Rb2SeCl3I3 (R3m)

Rb2SeCl3I3 was derived from Cs2TeCl3I3 (R3m; itself made from Cs2SnI6 by substitution) by replacing Cs by Rb, then replacing Te by Se.

VASP relaxed the cell in PBEsol, with PBE PAW potentials (Cl, Se, Rb_sv, I), a 450 eV cutoff, Gaussian smearing of 0.1 eV. That geometry also served for the hybrid HSE06@PBE (GPAW). A copy was also relaxed with the machine-learned potential SevenNet-0.

Computing times, on virtual CPUs of a shared server
Method | k-points | One run
PBEsol (VASP) | 5×5×5 | not given
HSE06@PBE (GPAW) | 3×3×3 | 2.7 min on 4 CPUs
SevenNet-0 | n/a | under 1 s on 1 CPU
One run is the wall time to compute the 9-atom cell from scratch, at fixed geometry with those k-points, plus any analysis of its bands, orbitals and charges, which differs between methods.

A machine-learned potential finds that this structure, once disturbed, distorts and gains at least 10 meV per atom. The HSE06@PBE k-mesh misses a band edge, which was reached by a step of 0.16 eV along the PBEsol bands. Spin-orbit coupling is left out of the properties listed below, though the crystal holds I. The formation energy's elemental references include the I2 molecule.

Property | Method and value
Band gap (eV) | PBEsol gives 1.29, HSE06@PBE gives 2.16
Formation energy (eV/atom) | PBEsol gives −1.020, SevenNet-0 gives −1.009
Volume per atom (Å³) | PBEsol gives 35.04, SevenNet-0 gives 37.54
Harmonic-mean electron mass (m_e) | PBEsol gives 0.407
Harmonic-mean hole mass (m_e) | PBEsol gives 0.87

In PBEsol the gap is indirect; the valence edge is mainly I p.

At 0 K, SevenNet-0 finds a vibration that is very soft or unstable.

{"space_group": "R3m (No. 160, hexagonal axes)", "abc_angstrom": [7.742, 7.742, 18.228], "angles": [90, 90, 120], "sites": [["Cl", "9b", 0.5188, 0.0376, 0.2497], ["Se", "3a", 0, 0, 0.995], ["I", "9b", 0.1676, 0.3353, 0.0822], ["Rb", "3a", 0, 0, 0.7605], ["Rb", "3a", 0, 0, 0.2487]]}

Se has 3 Cl at 2.45 and 3 I at 2.75 Å.